Relaxed structures: La4AuAg2Ga

In La4AuAg2Ga, every Au atom was replaced by Ni, Cu or Zn. Each began in the structure of La4AuAg2Ga, and the atoms and the lattice relaxed within its symmetry.

La4AuAg2Ga (R-3m), relaxed in PBEsol (Quantum ESPRESSO):
{"group": "R-3m", "cell": {"a": 5.272, "c": 25.941}, "sites": [["Ag", "6c", 0, 0, 0.2449], ["Au", "3a", 0, 0, 0], ["Ga", "3b", 0, 0, 0.5], ["La", "6c", 0, 0, 0.1229], ["La", "6c", 0, 0, 0.3739]]}

La4NiAg2Ga (R-3m), unstable to distortion according to a learned potential, relaxed in PBEsol (Quantum ESPRESSO):
{"group": "R-3m", "cell": {"a": 5.226, "c": 25.2}, "sites": [["Ag", "6c", 0, 0, 0.24], ["Ga", "3b", 0, 0, 0.5], ["La", "6c", 0, 0, 0.1159], ["La", "6c", 0, 0, 0.3693], ["Ni", "3a", 0, 0, 0]]}

La4CuAg2Ga (R-3m), relaxed in PBEsol (Quantum ESPRESSO):
{"group": "R-3m", "cell": {"a": 5.242, "c": 25.625}, "sites": [["Ag", "6c", 0, 0, 0.245], ["Cu", "3a", 0, 0, 0], ["Ga", "3b", 0, 0, 0.5], ["La", "6c", 0, 0, 0.1209], ["La", "6c", 0, 0, 0.3719]]}

La4ZnAg2Ga (R-3m), relaxed in PBEsol (Quantum ESPRESSO):
{"group": "R-3m", "cell": {"a": 5.278, "c": 25.891}, "sites": [["Ag", "6c", 0, 0, 0.2511], ["Ga", "3b", 0, 0, 0.5], ["La", "6c", 0, 0, 0.1249], ["La", "6c", 0, 0, 0.3751], ["Zn", "3a", 0, 0, 0]]}

La4NiAg2Ga (R-3m), held on the lattice of La4AuAg2Ga, relaxed in r2SCAN (VASP):
{"group": "R-3m", "cell": {"a": 5.354, "c": 26.333}, "sites": [["Ag", "6c", 0, 0, 0.2426], ["Ga", "3b", 0, 0, 0.5], ["La", "6c", 0, 0, 0.1179], ["La", "6c", 0, 0, 0.3699], ["Ni", "3a", 0, 0, 0]]}

La4NiAg2Ga (R-3m), held on the lattice of La4AuAg2Ga, relaxed in PBEsol (Quantum ESPRESSO):
{"group": "R-3m", "cell": {"a": 5.272, "c": 25.941}, "sites": [["Ag", "6c", 0, 0, 0.2409], ["Ga", "3b", 0, 0, 0.5], ["La", "6c", 0, 0, 0.117], ["La", "6c", 0, 0, 0.3696], ["Ni", "3a", 0, 0, 0]]}
